Relaxed structures: W3MoSe7Te

In W3MoSe7Te, one W atom in 6 (site 1 of 3) was replaced by In, Sb or Ta. All runs used one cell of 24 atoms, in which the atoms and the lattice relaxed.

In substituting for W (site 1 of 3) in W3MoSe7Te (Cm), 1 in 6, relaxed in rVV10:
24
Lattice="-1.2071 -3.3679 5.7895 1.2255 -3.4458 -5.8318 13.8772 1.6618 -0.1176" pbc="T T T"
W 11.452 -1.773 -4.705
Se 2.509 -3.488 -3.586
Se 9.404 -1.763 -3.119
Te 6.011 -3.64 -2.716
Se 12.682 -1.751 -2.426
W 10.844 -3.458 -1.808
W 10.826 -0.057 -1.789
Mo 3.654 -3.497 -1.212
Se 1.667 -5.16 -0.949
Se 1.833 -1.763 -0.689
Se 8.8 -3.441 -0.212
Se 8.791 -0.039 -0.185
Se 5.071 -1.76 0.021
Se 5.07 -5.249 0.17
Se 12.089 -3.443 0.466
Se 12.075 -0.027 0.483
W 10.246 -1.738 1.102
In 2.794 -4.806 1.509
W 3.018 -1.801 1.569
Se 0.934 -3.16 2.384
Se 8.204 -1.719 2.683
Te 4.876 -3.176 3.165
Se 11.457 -1.725 3.388
Mo 2.438 -3.39 4.536

Sb substituting for W (site 1 of 3) in W3MoSe7Te (Cm), 1 in 6, relaxed in rVV10:
24
Lattice="-1.2323 -3.3876 5.8426 1.2444 -3.433 -5.8672 13.8523 1.6773 -0.1877" pbc="T T T"
W 11.449 -1.747 -4.79
Se 2.435 -3.576 -3.531
Se 9.399 -1.742 -3.194
Te 5.982 -3.611 -2.796
Se 12.666 -1.733 -2.496
W 10.827 -3.44 -1.868
W 10.813 -0.035 -1.858
Mo 3.659 -3.513 -1.239
Se 1.716 -5.189 -0.821
Se 1.837 -1.76 -0.699
Se 8.783 -3.43 -0.261
Se 8.779 -0.026 -0.242
Se 5.056 -1.754 0
Se 5.099 -5.215 0.058
Se 12.06 -3.435 0.421
Se 12.048 -0.013 0.426
W 10.223 -1.727 1.061
Sb 2.762 -4.8 1.594
W 3.01 -1.803 1.573
Se 0.884 -3.184 2.388
Se 8.178 -1.713 2.651
Te 4.87 -3.159 3.17
Se 11.42 -1.719 3.363
Mo 2.419 -3.394 4.545

Ta substituting for W (site 1 of 3) in W3MoSe7Te (Cm), 1 in 6, relaxed in rVV10:
24
Lattice="-1.205 -3.4049 5.7593 1.2028 -3.4047 -5.7597 13.6182 1.7071 -0.1507" pbc="T T T"
W 11.225 -1.699 -4.662
Se 2.333 -3.425 -3.502
Se 9.18 -1.699 -3.088
Te 5.835 -3.418 -2.771
Se 12.46 -1.699 -2.396
W 10.617 -3.401 -1.779
W 10.617 0.004 -1.779
Mo 3.554 -3.411 -1.222
Se 1.684 -5.105 -0.677
Se 1.708 -1.701 -0.657
Se 8.571 -3.401 -0.198
Se 8.572 0.003 -0.198
Se 5.032 -5.106 0.039
Se 5.008 -1.701 0.043
Se 11.863 -3.402 0.483
Se 11.864 0.003 0.483
W 10.023 -1.699 1.098
Ta 2.944 -5.106 1.578
W 2.96 -1.701 1.578
Se 1.129 -3.381 2.257
Se 7.977 -1.699 2.67
Te 4.631 -3.39 2.989
Se 11.257 -1.699 3.363
Mo 2.35 -3.396 4.537
